Cu2IrCoAl4 (Amm2)

This crystal was built from Ru2IrCoAl4 (Amm2; itself made from RuAl by substitution) by replacing Ru by Cu.

How was it computed?
Structure relaxed by PBEsol in the program VASP.

Computing times, on virtual CPUs of a shared server
Method | k-points | One run
PBEsol (VASP) | 10×8×8 | 2.1 min on 2 CPUs
One run is the wall time to compute the 8-atom cell from scratch, at fixed geometry with those k-points, plus any analysis of its bands, orbitals and charges, which differs between methods.

The density of states is a broadened average over interpolated bands, and can be 20% or more from the value at the Fermi level itself. The properties listed below are for a state with no moment on Co.

Where are the atoms?
The crystal is orthorhombic (Amm2). Its primitive cell in POSCAR format:
Cu2IrCoAl4
1.0
0 0 4.1587
1.7361 -4.7917 0
5.0964 -0.035 0
Al Co Cu Ir
4 1 2 1
Direct
0 0.5039 0.9902
0 0.9902 0.5039
0.5 0.7565 0.2471
0.5 0.2471 0.7565
0 0.0017 0.0017
0 0.4889 0.4889
0.5 0.7608 0.7608
0.5 0.2509 0.2509

What does the calculation predict?
Property | PBEsol
Formation energy (eV/atom) | −0.502
Volume per atom (Å³) | 12.66
Density of states within 0.4 eV of E_F (states/eV per atom) | 0.36

It has no band gap in PBEsol, and the states at the Fermi level are mainly Co d and Ir d. The machine-learned potential SevenNet-l3i5 has no result, as it relaxes the crystal to another structure.